Crystal record: CrAs2 (Pnnm)

This crystal was built from CrAs2 (C2/m) by relaxing it anew from a structure of space group Pnnm.

The geometry is from r2SCAN (VASP, 450 eV cutoff) under symmetry constraints. Single-point runs followed with PBEsol+SOC (VASP). Values from PBEsol (VASP) and the machine-learned potential PET-OMat-S follow a separate relaxation.

Computing times, on virtual CPUs of a shared Intel Xeon server
Method | k-points | One run
r2SCAN (VASP) | 5×4×7 | not given
r2SCAN (GPAW) | 5×4×7 | 2.1 min on 8 CPUs
PBEsol (VASP) | 5×4×7 | not given
PBEsol+SOC (VASP) | 5×4×7 | not given
rSCAN (VASP) | 5×4×7 | not given
OFR2 (VASP) | 5×4×7 | not given
PET-OMat-S | n/a | under 1 s on 1 CPU
PBEsol+DMFT (w2dynamics) | 10×6×6 | not given
One run is the wall time to compute the 6-atom cell from scratch, at fixed geometry with those k-points, plus any analysis of its bands, orbitals and charges, which differs between methods. DMFT's k-points and times are for primitive cells, which can have fewer atoms, and one run covers its bands and all the iterations of its loop.

Bulk CrAs2 (Pnnm) was computed with parallel spins. At its relaxed geometry under PBEsol, the lower of two antiparallel starts ends about 95 meV per magnetic atom lower, so the moment, gap and stability given are not the ground state's. That test may not hold for r2SCAN, which finds much larger moments.

The crystal is orthorhombic, Pnnm (No. 58), with a = 5.366 Å, b = 6.332 Å, c = 3.245 Å. Its sites are Cr 2a (0, 0, 0); As 4g (0.169, 0.373, 0). Cr has 6 As at 2.53 to 2.54 Å.

Property | Method and value
Formation energy (eV/atom) | r2SCAN gives −0.237, PET-OMat-S gives −0.097
Spin moment per atom (μB) | r2SCAN gives 0.96, PBEsol gives 0.67, PBEsol+SOC gives 0.73
Volume per atom (Å³) | r2SCAN gives 18.37, PET-OMat-S gives 17.47
Bulk modulus (GPa) | PET-OMat-S gives 110

It has no band gap in r2SCAN. The hybrid HSE06 in the program VASP has no result, as it failed a test of convergence. Dynamical mean-field theory (PBEsol+DMFT in w2dynamics; U = 4.5 eV and J = 0.7 eV on Cr d; a static U of 2 eV on As p) describes the paramagnet at 600 K. Such results depend on U and J, and some true Mott insulators stay metals. The paramagnet is a bad metal, in which d electrons of Cr scatter too strongly to form quasiparticles, so it has no mass enhancement. It has unscreened d moments of up to 2.8 μB.

At 0 K, PET-OMat-S finds no imaginary vibration in a supercell of 24 atoms.